Relaxed structures: Ta3VO10

The amount of F in Ta3VO10 was varied, by putting it in place of one O atom (site 1 of 10) in cells of 56, 28 and 14 atoms. In each cell the atoms and the lattice relaxed.

F substituting for O (site 1 of 10) in Ta3VO10 (Pm), 2.5% F, spin-polarized, relaxed in PBEsol:
56
Lattice="0 0.025 7.7133 -7.6401 0.0125 3.8566 0 -12.686 3.848" pbc="T T T"
O 0 -8.805 3.886
O -1.942 -6.381 3.881
Ta -1.928 -4.522 3.87
O -0.006 -3.978 3.872
O -3.848 -3.935 3.871
F -5.73 -2.152 3.869
O -1.864 -2.245 3.869
Ta -3.686 -1.709 3.87
Ta -1.923 -8.336 3.986
O -3.842 -10.756 5.779
O -0.005 -10.766 5.785
O -1.921 -8.236 5.842
O -5.73 -4.402 5.796
O -1.91 -4.368 5.8
O -7.566 -1.816 5.787
O -3.895 -1.816 5.787
O -5.73 -8.278 5.853
V -7.579 -10.757 7.376
V -3.881 -10.757 7.376
V -0.047 -10.81 7.384
O -3.713 -12.554 7.709
O -5.73 -10.52 7.671
O -1.848 -10.407 7.671
O -3.82 -8.793 7.743
O -0.002 -8.779 7.721
O -5.73 -6.388 7.747
O -1.878 -6.368 7.737
Ta -5.73 -4.504 7.73
Ta -1.892 -4.509 7.727
O -3.814 -3.965 7.729
O -5.73 -2.303 7.726
O -1.956 -2.233 7.726
Ta -7.595 -1.752 7.726
Ta -3.865 -1.752 7.726
Ta -0.134 -1.697 7.727
Ta -5.73 -8.302 7.848
Ta -1.897 -8.323 7.843
O -3.815 -10.753 9.641
O -5.73 -8.264 9.699
O -1.899 -8.223 9.699
O -5.73 -4.384 9.665
O -1.91 -4.355 9.657
O -7.565 -1.795 9.663
O -3.895 -1.795 9.663
V -3.773 -10.798 11.241
O -5.73 -10.403 11.534
O -1.972 -10.395 11.527
O -7.616 -12.537 11.553
O -3.845 -12.537 11.553
O -0.107 -12.541 11.566
O -3.818 -8.766 11.578
O -5.73 -6.4 11.593
Ta -5.73 -4.571 11.586
O -7.612 -3.91 11.584
Ta -5.73 -8.382 11.709
O -7.619 -10.731 13.492

F substituting for O (site 1 of 10) in Ta3VO10 (Pm), 5% F, spin-polarized, relaxed in PBEsol:
28
Lattice="3.8536 -0.0124 -3.8449 3.8536 0.0124 3.8449 -3.8536 -12.6888 -0.0084" pbc="T T T"
O 1.927 -6.398 -3.817
O -0.024 -10.779 -1.931
O 1.927 -8.262 -1.866
O 1.927 -4.36 -1.901
O 3.849 -1.897 -1.907
V -0.048 -10.766 -0.331
V 3.902 -10.766 -0.331
O 0.035 -12.591 -0.01
O 3.818 -12.591 -0.01
O -1.927 -10.489 -0.025
O 1.927 -10.427 -0.043
O -0.016 -8.787 0.019
O 3.87 -8.787 0.019
O 1.927 -6.433 0.023
Ta 1.927 -4.619 0.016
Ta 5.78 -4.528 0.016
O 0.022 -3.98 0.017
O 3.832 -3.98 0.017
F 1.927 -2.152 0.018
O 5.78 -2.242 0.009
Ta -0.094 -1.731 0.019
Ta 3.948 -1.731 0.019
Ta 1.927 -8.446 0.122
Ta -1.927 -8.339 0.121
O 0.024 -10.767 1.914
O 1.927 -4.351 1.935
O 3.859 -1.885 1.938
O 1.927 -8.258 1.979

F substituting for O (site 1 of 10) in Ta3VO10 (Pm), 10% F, spin-polarized, relaxed in PBEsol:
14
Lattice="-3.9105 0 0 0 -0.0092 -3.8082 0 -12.7854 0.0028" pbc="T T T"
O 0 -12.747 -3.801
O 0 -8.854 -3.786
O -1.955 -6.464 -3.779
Ta -1.955 -4.673 -3.784
O 0 -4.036 -3.785
F -1.955 -2.115 -3.786
Ta 0 -1.756 -3.785
Ta -1.955 -8.543 -3.738
O 0 -10.886 -1.902
O -1.955 -8.283 -1.86
O -1.955 -4.303 -1.88
O 0 -1.974 -1.881
V 0 -10.844 -0.288
O -1.955 -10.503 -0.007
